Relaxed structures: Ga2TeSe

One point defect at a time was put into Ga2TeSe: Ga vacancy (site 2 of 4); Se-on-Ga antisite (site 4 of 4); Te vacancy (site 2 of 2). The perfect cell has 32 atoms. Its lattice was held, and the atoms relaxed.

Ga2TeSe (P-1), relaxed in rVV10:
{"group": "P-1", "cell": {"a": 4.018, "b": 6.921, "c": 17.01, "alpha": 100.32, "beta": 96.78, "gamma": 90.0}, "sites": [["Ga", "2i", 0.088, 0.418, 0.1745], ["Ga", "2i", 0.1627, 0.4831, 0.324], ["Ga", "2i", 0.3374, 0.9968, 0.676], ["Ga", "2i", 0.4117, 0.0627, 0.8246], ["Se", "2i", 0.3025, 0.6419, 0.6068], ["Se", "2i", 0.4459, 0.7696, 0.894], ["Te", "2i", 0.0488, 0.7274, 0.0958], ["Te", "2i", 0.2024, 0.8605, 0.4029]]}

A neutral Ga vacancy (site 2 of 4) in Ga2TeSe (P-1), 32-atom cell, relaxed in rVV10:
31
Lattice="-1.2599 4.0178 6.8052 1.2599 4.0178 -6.8052 -16.8909 -2.0089 -0.0277" pbc="T T T"
Se -9.471 4.026 -4.455
Te -1.849 4.011 -4.194
Ga -13.258 2.016 -4.018
Ga -4.583 4.007 -3.752
Ga -10.795 2.017 -3.591
Se -5.857 2.108 -2.648
Te -15.012 2.012 -1.942
Se -1.487 1.968 -1.232
Se -1.474 6.077 -1.227
Te -9.926 2.029 -1.024
Te -9.945 6.026 -1.022
Ga -13.898 0.019 -0.501
Ga -13.912 4.005 -0.495
Ga -5.389 2.079 -0.172
Ga -5.384 5.933 -0.173
Ga -11.45 0.016 -0.067
Ga -11.468 4.017 -0.059
Te -6.954 -0.015 0.579
Ga -3.039 1.971 0.636
Ga -3.034 6.055 0.634
Te -6.927 4.007 0.912
Se -15.424 0.008 1.503
Se -15.433 4.023 1.509
Te -1.942 4.012 2.038
Se -10.734 4.021 2.356
Ga -14.52 2.014 2.796
Ga -12.06 2.012 3.213
Ga -5.814 4.01 3.433
Se -7.113 1.89 4.157
Ga -3.446 4.019 4.308
Te -16.235 2.014 4.899

A neutral Se-on-Ga antisite (site 4 of 4) in Ga2TeSe (P-1), 32-atom cell, spin-polarized, relaxed in rVV10:
32
Lattice="-1.2599 4.0178 6.8052 1.2599 4.0178 -6.8052 -16.8909 -2.0089 -0.0277" pbc="T T T"
Te -0.733 4.092 -4.973
Se -9.472 4.061 -4.449
Ga -13.158 2.061 -4.126
Ga -10.717 1.969 -3.704
Ga -4.872 4.047 -3.321
Ga -2.431 4.055 -2.862
Se -6.202 2.033 -2.49
Te -14.67 2.092 -1.865
Se -1.486 2.049 -1.598
Se -1.507 6.051 -1.578
Te -9.83 1.817 -1.132
Te -9.895 5.967 -1.048
Ga -13.878 -0.09 -0.479
Ga -11.446 -0.088 -0.054
Ga -5.482 2.039 -0.076
Ga -11.177 3.84 -0.106
Se -13.606 3.683 0.014
Ga -5.458 6.055 -0.046
Ga -3.06 2.057 0.373
Ga -3.032 6.065 0.421
Te -6.979 0.026 0.912
Te -6.977 4.046 0.913
Se -15.385 0.098 1.522
Te -1.968 4.033 1.833
Se -15.954 4.182 2.249
Se -10.626 3.955 2.342
Ga -14.611 2.136 2.894
Ga -12.124 2.04 3.197
Ga -6.115 4.047 3.484
Ga -3.671 4.05 3.944
Se -7.443 2.044 4.342
Te -16.286 1.915 5.024

A neutral Te vacancy (site 2 of 2) in Ga2TeSe (P-1), 32-atom cell, relaxed in rVV10:
31
Lattice="-1.2599 4.0178 6.8052 1.2599 4.0178 -6.8052 -16.8909 -2.0089 -0.0277" pbc="T T T"
Te -0.671 4.016 -4.9
Ga -12.976 2.015 -4.447
Se -9.457 4.071 -4.416
Ga -10.639 2.012 -3.532
Ga -4.846 4.019 -3.27
Ga -2.401 4.018 -2.811
Se -6.154 1.998 -2.421
Se -1.455 2.019 -1.538
Se -1.446 6.008 -1.535
Te -9.858 2.012 -0.988
Te -10.075 6.029 -0.921
Ga -14.013 0.506 -0.56
Ga -14.008 3.523 -0.556
Ga -11.554 0.081 -0.028
Ga -5.434 2.001 -0.002
Ga -11.549 3.938 -0.035
Ga -5.43 6.027 -0.006
Ga -3.002 2.005 0.454
Ga -2.998 6.028 0.452
Te -6.956 -0.008 0.958
Te -6.941 4.016 0.968
Se -15.454 0.03 1.565
Se -15.451 3.998 1.565
Te -1.93 4.014 1.885
Se -10.718 3.972 2.38
Ga -14.536 2.012 2.925
Ga -12.079 2.012 3.287
Ga -6.08 4.009 3.541
Ga -3.628 4.011 4.003
Se -7.432 2.011 4.387
Te -16.157 2.014 5.038
